Relaxed structures: AuZn5Ga4

In AuZn5Ga4, every Zn atom was replaced by Mg or Cd. Each began in the structure of AuZn5Ga4, and the atoms and the lattice relaxed within its symmetry.

AuMg5Ga4 (R-3m), relaxed in PBEsol:
{"group": "R-3m", "cell": {"a": 3.155, "c": 65.841}, "sites": [["Au", "3a", 0, 0, 0], ["Ga", "6c", 0, 0, 0.2002], ["Ga", "6c", 0, 0, 0.3991], ["Mg", "3b", 0, 0, 0.5], ["Mg", "6c", 0, 0, 0.0995], ["Mg", "6c", 0, 0, 0.3014]]}

AuCd5Ga4 (R-3m), relaxed in PBEsol:
{"group": "R-3m", "cell": {"a": 2.949, "c": 77.241}, "sites": [["Au", "3a", 0, 0, 0], ["Cd", "3b", 0, 0, 0.5], ["Cd", "6c", 0, 0, 0.0984], ["Cd", "6c", 0, 0, 0.3022], ["Ga", "6c", 0, 0, 0.2006], ["Ga", "6c", 0, 0, 0.3978]]}

AuCd5Ga4 (R-3m), held on the lattice of AuZn5Ga4, relaxed in r2SCAN:
{"group": "R-3m", "cell": {"a": 3.019, "c": 61.173}, "sites": [["Au", "3a", 0, 0, 0], ["Cd", "3b", 0, 0, 0.5], ["Cd", "6c", 0, 0, 0.1006], ["Cd", "6c", 0, 0, 0.299], ["Ga", "6c", 0, 0, 0.1997], ["Ga", "6c", 0, 0, 0.4008]]}

AuCd5Ga4 (R-3m), held on the lattice of AuZn5Ga4, relaxed in PBEsol:
{"group": "R-3m", "cell": {"a": 2.995, "c": 61.166}, "sites": [["Au", "3a", 0, 0, 0], ["Cd", "3b", 0, 0, 0.5], ["Cd", "6c", 0, 0, 0.1006], ["Cd", "6c", 0, 0, 0.299], ["Ga", "6c", 0, 0, 0.1997], ["Ga", "6c", 0, 0, 0.4008]]}
